Computed properties of TaNb2C3 (Immm)

This crystal was built from TaNb2N3 (Immm; itself made from NbN by substitution) by replacing N by C.

Structure relaxed by PBEsol in the program Quantum ESPRESSO. Relaxed separately: the machine-learned potential MACE-MPA-0 and PBE (VASP).

Computing times, on virtual CPUs of a shared server
Method | k-points | One run
PBEsol (Quantum ESPRESSO) | 12×12×12 | 3.1 min on 8 CPUs
PBE (VASP) | 12×12×12 | not given
SCAN (VASP) | 12×12×12 | not given
MACE-MPA-0 | n/a | under 1 s on 1 CPU
One run is the wall time to compute the 6-atom cell from scratch, at fixed geometry with those k-points, plus any analysis of its bands, orbitals and charges, which differs between methods.

The density of states is a broadened average over interpolated bands, and can be 20% or more from the value at the Fermi level itself. The formation energy's elemental references include diamond-cubic C.

Property | PBEsol | MACE-MPA-0 | PBE
Formation energy (eV/atom) | −0.662 | −0.580 | −0.572
Volume per atom (Å³) | 11.00 | 11.35 | 11.37
Bulk modulus (GPa) | n/a | 351 | n/a
Density of states at E_F (states/eV per atom) | 0.33 | n/a | 0.34

It has no band gap in PBEsol.

A sample of this composition has been made, with a cell that fits Fm-3m (Demirskyi et al., 2022).

At 0 K, MACE-MPA-0 finds no imaginary vibration in a supercell of 24 atoms.

{"space_group": "Immm (No. 71)", "abc_angstrom": [3.145, 4.446, 9.438], "angles": [90, 90, 90], "sites": [["C", "4i", 0, 0, 0.3358], ["C", "2a", 0, 0, 0], ["Nb", "4j", 0.5, 0, 0.1682], ["Ta", "2d", 0, 0.5, 0]]}